BaSrGeTe5 (P1)

This crystal was modelled from Ba2GeTe5 (Cm) by replacing 50% of the Ba by Sr in an ordered pattern.

How was it computed?
Our DFT code relaxed the cell in PBEsol, with our DFT code's soft PAW datasets, plane waves to 420 eV, Gaussian smearing of 0.1 eV. That geometry also served for the hybrid HSE06 (VASP) and MVS (VASP).

Computing times, on virtual CPUs of a shared Intel Xeon server
Method | k-points | One run
PBEsol (our DFT code) | 6×6×6 | 4.7 min on 2 CPUs
MVS (VASP) | 6×6×6 | not given
HSE06 (VASP) | 6×6×6 | not given
One run is the wall time to compute the 8-atom cell from scratch, at fixed geometry with those k-points, plus any analysis of its bands, orbitals and charges, which differs between methods. HSE06 (VASP) takes its exact exchange from every second k-point along each axis.

PBEsol: This metal's shear constants change too much with the k-mesh or smearing to give. HSE06 tends to make a metal's bands too wide and its moments too large, so a GGA is often nearer to measurement. MVS is the meta-GGA “made very simple”, a forerunner of SCAN. The density of states is a broadened average over interpolated bands, and can be 20% or more from the value at the Fermi level itself.

Where are the atoms?
The crystal is triclinic (P1). Its primitive cell in extended XYZ format, in Å:
8
Lattice="4.2739 -5.5935 0.001 4.2752 5.5937 -0.0611 -4.2842 -0.0331 5.801" pbc="T T T"
Ge -1.602 -0.036 3.398
Te 2.257 -0.037 0.191
Te 1.219 -0.018 3.291
Te 6.294 0.056 0.167
Te 1.992 2.981 2.883
Te 1.948 -3.053 3.003
Sr 4.239 -2.84 0.071
Ba 4.224 2.872 -0.017

What does the calculation predict?
Formation energy (eV/atom): PBEsol gives −0.817
Volume per atom (Å³): PBEsol gives 34.49
Bulk modulus (GPa): PBEsol gives 29
Density of states within 0.4 eV of E_F (states/eV per atom): PBEsol gives 0.18, HSE06 gives 0.10, MVS gives 0.09

It has no band gap in PBEsol, and the states at the Fermi level are mainly Te p. It has none in HSE06 either. PBEsol in the program Quantum ESPRESSO has no result, as its relaxation didn't settle in 14 steps. r2SCAN in our DFT code has no result, as its relaxation didn't settle in 14 steps.

What is known of its stability?
Its PBEsol energy of mixing from Ba2GeTe5 and Sr2GeTe5 in the Cm structure is +4 meV/atom.